Computed properties of Y3ScIn4Ga4N12 (P3m1)

This crystal was built from ScInAlN3 (P3m1; itself made from ScN by substitution) by replacing 75% of the Sc by Y in an ordered pattern, then replacing Al by Ga.

How was it computed?
We optimised the atoms and lattice with plane-wave PBEsol in our DFT code, keeping the symmetry. We then ran the hybrid HSE06 (our DFT code) on the result. For comparison we relaxed it with the machine-learned potential PET-MAD-S 1.6.

Computing times, on virtual CPUs of a shared Intel Xeon (Granite Rapids) server
Method | k-points | One run
PBEsol (our DFT code) | 4×4×3 | 94 s on 1 CPU
LAK (VASP) | 4×4×3 | not given
HSE06 (our DFT code) | 2×2×2 | 2.9 min on 1 CPU
PET-MAD-S 1.6 | n/a | under 1 s on 1 CPU
One run is the wall time to compute the 24-atom cell from scratch, at fixed geometry with those k-points, plus any analysis of its bands, orbitals and charges, which differs between methods.

A machine-learned potential finds that this structure, once disturbed, distorts and gains at least 34 meV per atom. The HSE06 k-mesh misses a band edge, which was reached by a step of 0.39 eV along the PBEsol bands.

Where are the atoms?
Trigonal, P3m1 (No. 156), with a = 6.507 Å, c = 7.750 Å
N 3d (0.3193, 0.1596, 0.153), 1b (1/3, 2/3, 0.148), 3d (0.1630, 0.3260, 0.498), 1c (2/3, 1/3, 0.502), 3d (0.5010, 0.0019, 0.853), 1a (0, 0, 0.851)
Ga 3d (0.1633, 0.3266, 0.003), 1c (2/3, 1/3, 0.991)
Y 3d (0.5002, 0.0003, 0.322)
Sc 1a (0, 0, 0.329)
In 3d (0.3318, 0.1659, 0.671), 1b (1/3, 2/3, 0.675)

What does the calculation predict?
Method | Band gap (eV) | Formation energy (eV/atom) | Volume per atom (Å³) | Bulk modulus (GPa)
PBEsol | 1.24 | −0.555 | 11.84 | 184
HSE06 | 2.41 | n/a | n/a | n/a
PET-MAD-S 1.6 | n/a | −0.667 | 11.86 | n/a

In PBEsol the gap is indirect; the valence edge is mainly N p.

What is known of its stability?
At 0 K, PBEsol finds no imaginary vibration at the zone centre, though PET-MAD-S 1.6 finds it unstable against strain.